Relaxed structures: Zn3P2

In Zn3P2 at 4 GPa, every P atom was replaced by As or Sb. Each began in the structure of Zn3P2, and the atoms and the lattice relaxed at 4 GPa within its symmetry.

Zn3P2 (Pn-3m), at 4 GPa, relaxed in PBEsol (VASP):
{"group": "Pn-3m", "origin": 2, "cell": {"a": 5.538}, "sites": [["P", "4b", 0, 0, 0], ["Zn", "6d", 0.25, 0.25, 0.75]]}

Zn3P2 (Pn-3m), at 4 GPa, relaxed in r2SCAN (VASP):
{"group": "Pn-3m", "origin": 2, "cell": {"a": 5.562}, "sites": [["P", "4b", 0, 0, 0], ["Zn", "6d", 0.25, 0.25, 0.75]]}

Zn3As2 (Pn-3m), at 4 GPa, relaxed in PBE (GPAW):
{"group": "Pn-3m", "origin": 2, "cell": {"a": 5.827}, "sites": [["As", "4b", 0, 0, 0], ["Zn", "6d", 0.25, 0.25, 0.75]]}

Zn3As2 (Pn-3m), at 4 GPa, relaxed in PBEsol (VASP):
{"group": "Pn-3m", "origin": 2, "cell": {"a": 5.741}, "sites": [["As", "4b", 0, 0, 0], ["Zn", "6d", 0.25, 0.25, 0.75]]}

Zn3As2 (Pn-3m), at 4 GPa, relaxed in r2SCAN (VASP):
{"group": "Pn-3m", "origin": 2, "cell": {"a": 5.761}, "sites": [["As", "4b", 0, 0, 0], ["Zn", "6d", 0.25, 0.25, 0.75]]}

Zn3Sb2 (Pn-3m), at 4 GPa, relaxed in PBE (GPAW):
{"group": "Pn-3m", "origin": 2, "cell": {"a": 6.197}, "sites": [["Sb", "4b", 0, 0, 0], ["Zn", "6d", 0.25, 0.25, 0.75]]}

Zn3Sb2 (Pn-3m), at 4 GPa, relaxed in PBEsol (VASP):
{"group": "Pn-3m", "origin": 2, "cell": {"a": 6.112}, "sites": [["Sb", "4b", 0, 0, 0], ["Zn", "6d", 0.25, 0.25, 0.75]]}

Zn3Sb2 (Pn-3m), at 4 GPa, relaxed in r2SCAN (VASP):
{"group": "Pn-3m", "origin": 2, "cell": {"a": 6.146}, "sites": [["Sb", "4b", 0, 0, 0], ["Zn", "6d", 0.25, 0.25, 0.75]]}
